Computed properties of Sr4Br3Cl5 (Pm)

This crystal was derived from SrBr2 (Pnma) by replacing 62.5% of the Br by Cl in an ordered pattern.

Method
Structure relaxed by HSE06 in our DFT code. Relaxed separately: r2SCAN (our DFT code) and the machine-learned potential PET-OMAD-S+D3(BJ).

Computing times, on virtual CPUs of a shared Intel Xeon server
Method | k-points | One run
HSE06 (our DFT code) | 2×5×2 | 2.5 min on 2 CPUs
r2SCAN (our DFT code) | 2×6×3 | 2.2 min on 1 CPU
r2SCAN+D3(BJ) (our DFT code) | 2×6×3 | 2.2 min on 1 CPU
TM (VASP) | 2×6×3 | not given
DD-RSH-CAM (our DFT code) | 1×3×2 | 2.1 min on 1 CPU
PET-OMAD-S+D3(BJ) | n/a | under 1 s on 1 CPU
One run is the wall time to compute the 12-atom cell from scratch, at fixed geometry with those k-points, plus any analysis of its bands, orbitals and charges, which differs between methods. One run of DD-RSH-CAM (our DFT code) leaves out the run for its permittivity. Semilocal runs correct the energies, forces and stresses of HSE06 (our DFT code) for a coarse k-mesh, and a single run's time leaves them out.

The formation energy's elemental references include the Br2 molecule. The HSE06 k-mesh is coarse, which can put its gap about 0.05 eV off.

Structure
data_Sr4Br3Cl5
_symmetry_space_group_name_H-M 'Pm'
_symmetry_Int_Tables_number 6
_cell_length_a 7.543
_cell_length_b 4.669
_cell_length_c 11.151
_cell_angle_alpha 90
_cell_angle_beta 90.34
_cell_angle_gamma 90
loop_
_atom_site_label
_atom_site_fract_x
_atom_site_fract_y
_atom_site_fract_z
Cl1 0.1295 0 0.3636
Cl2 0.8787 0.5 0.6428
Br1 0.6121 0.5 0.1218
Cl3 0.3786 0 0.8573
Cl4 0.6125 0 0.3872
Br2 0.3813 0.5 0.6062
Cl5 0.1066 0.5 0.1167
Br3 0.8841 0 0.8959
Sr1 0.8649 0 0.1748
Sr2 0.1471 0.5 0.8421
Sr3 0.3577 0.5 0.3307
Sr4 0.6469 0 0.6608

Stability
At 0 K, HSE06 finds no imaginary vibration at the zone centre. Its HSE06 energy of mixing from SrBr2 and SrCl2 in the Pnma structure is +8 meV/atom.

Properties
Band gap (eV): HSE06 gives 6.16, r2SCAN gives 5.60
Formation energy (eV/atom): HSE06 gives −2.553, r2SCAN gives −2.720, PET-OMAD-S+D3(BJ) gives −2.565
Volume per atom (Å³): HSE06 gives 32.72, r2SCAN gives 32.22, PET-OMAD-S+D3(BJ) gives 29.43
Bulk modulus (GPa): PET-OMAD-S+D3(BJ) gives 26

In HSE06 the gap is direct. The hybrid DD-RSH-CAM in our DFT code disagrees on the band gap, giving 8.07 eV.